Relaxed structures: BaRuO3

The amount of Rb in BaRuO3 was varied, by putting it in place of one Ba atom (site 1 of 2) in cells of 45 and 30 atoms. In each cell the atoms and the lattice relaxed.

Rb substituting for Ba (site 1 of 2) in BaRuO3 (R-3m), 11.1% Rb, relaxed in r2SCAN:
{"group": "C2/m", "cell": {"a": 9.969, "b": 17.261, "c": 7.917, "beta": 114.81}, "sites": [["Ba", "4g", 0, 0.3335, 0], ["Ba", "4i", 0.2168, 0, 0.6579], ["Ba", "8j", 0.221, 0.3346, 0.6591], ["O", "2b", 0, 0.5, 0], ["O", "4e", 0.25, 0.25, 0], ["O", "4g", 0, 0.1691, 0], ["O", "4i", 0.212, 0.5, 0.6735], ["O", "8j", 0.0175, 0.4223, 0.3233], ["O", "8j", 0.0193, 0.2448, 0.322], ["O", "8j", 0.0197, 0.0906, 0.328], ["O", "8j", 0.2137, 0.1669, 0.6765], ["O", "8j", 0.2467, 0.4156, 0.001], ["Rb", "2a", 0, 0, 0], ["Ru", "2d", 0, 0.5, 0.5], ["Ru", "4h", 0, 0.1682, 0.5], ["Ru", "4i", 0.1189, 0.5, 0.8523], ["Ru", "8j", 0.1166, 0.1664, 0.8519]]}

Rb substituting for Ba (site 1 of 2) in BaRuO3 (R-3m), 11.1% Rb, relaxed in PBEsol:
{"group": "C2/m", "cell": {"a": 9.866, "b": 17.082, "c": 7.891, "beta": 114.62}, "sites": [["Ba", "4g", 0, 0.3334, 0], ["Ba", "4i", 0.2172, 0, 0.6592], ["Ba", "8j", 0.2215, 0.3346, 0.6608], ["O", "2b", 0, 0.5, 0], ["O", "4e", 0.25, 0.25, 0], ["O", "4g", 0, 0.1694, 0], ["O", "4i", 0.2132, 0.5, 0.674], ["O", "8j", 0.018, 0.4218, 0.3232], ["O", "8j", 0.0198, 0.2454, 0.3216], ["O", "8j", 0.02, 0.0902, 0.3279], ["O", "8j", 0.2146, 0.1669, 0.6765], ["O", "8j", 0.2462, 0.4154, 0.0011], ["Rb", "2a", 0, 0, 0], ["Ru", "2d", 0, 0.5, 0.5], ["Ru", "4h", 0, 0.1684, 0.5], ["Ru", "4i", 0.1188, 0.5, 0.8523], ["Ru", "8j", 0.1166, 0.1664, 0.8518]]}

Rb substituting for Ba (site 1 of 2) in BaRuO3 (R-3m), 11.1% Rb, relaxed in HSE06:
{"group": "C2/m", "cell": {"a": 9.945, "b": 17.239, "c": 7.852, "beta": 114.92}, "sites": [["Ba", "4g", 0, 0.3339, 0], ["Ba", "4i", 0.2182, 0, 0.6588], ["Ba", "8j", 0.2202, 0.3337, 0.6595], ["O", "2b", 0, 0.5, 0], ["O", "4e", 0.25, 0.25, 0], ["O", "4g", 0, 0.1681, 0], ["O", "4i", 0.2093, 0.5, 0.6704], ["O", "8j", 0.0138, 0.4213, 0.3223], ["O", "8j", 0.0205, 0.243, 0.3221], ["O", "8j", 0.0218, 0.0912, 0.3284], ["O", "8j", 0.2142, 0.1664, 0.6791], ["O", "8j", 0.2478, 0.4158, 0.0011], ["Rb", "2a", 0, 0, 0], ["Ru", "2d", 0, 0.5, 0.5], ["Ru", "4h", 0, 0.1674, 0.5], ["Ru", "4i", 0.1192, 0.5, 0.8513], ["Ru", "8j", 0.1157, 0.1658, 0.8516]]}

Rb substituting for Ba (site 1 of 2) in BaRuO3 (R-3m), 16.7% Rb, relaxed in r2SCAN:
{"group": "R-3m", "cell": {"a": 5.749, "c": 43.308}, "sites": [["Ba", "3b", 0, 0, 0.5], ["Ba", "6c", 0, 0, 0.1093], ["Ba", "6c", 0, 0, 0.3897], ["O", "9d", 0, 0.5, 0.5], ["O", "9e", 0, 0.5, 0], ["O", "18h", 0.0162, 0.5081, 0.8866], ["O", "18h", 0.037, 0.5185, 0.3881], ["Rb", "3a", 0, 0, 0], ["Ru", "6c", 0, 0, 0.1919], ["Ru", "6c", 0, 0, 0.2482], ["Ru", "6c", 0, 0, 0.31]]}

Rb substituting for Ba (site 1 of 2) in BaRuO3 (R-3m), 16.7% Rb, relaxed in PBEsol:
{"group": "R-3m", "cell": {"a": 5.694, "c": 43.089}, "sites": [["Ba", "3b", 0, 0, 0.5], ["Ba", "6c", 0, 0, 0.1086], ["Ba", "6c", 0, 0, 0.3883], ["O", "9d", 0, 0.5, 0.5], ["O", "9e", 0, 0.5, 0], ["O", "18h", 0.0177, 0.5088, 0.8867], ["O", "18h", 0.029, 0.5145, 0.388], ["Rb", "3a", 0, 0, 0], ["Ru", "6c", 0, 0, 0.1915], ["Ru", "6c", 0, 0, 0.2491], ["Ru", "6c", 0, 0, 0.3092]]}

Rb substituting for Ba (site 1 of 2) in BaRuO3 (R-3m), 16.7% Rb, relaxed in HSE06:
{"group": "R-3m", "cell": {"a": 5.731, "c": 43.123}, "sites": [["Ba", "3b", 0, 0, 0.5], ["Ba", "6c", 0, 0, 0.1103], ["Ba", "6c", 0, 0, 0.3905], ["O", "9d", 0, 0.5, 0.5], ["O", "9e", 0, 0.5, 0], ["O", "18h", 0.0181, 0.509, 0.8867], ["O", "18h", 0.0415, 0.5207, 0.3876], ["Rb", "3a", 0, 0, 0], ["Ru", "6c", 0, 0, 0.1922], ["Ru", "6c", 0, 0, 0.2482], ["Ru", "6c", 0, 0, 0.3105]]}
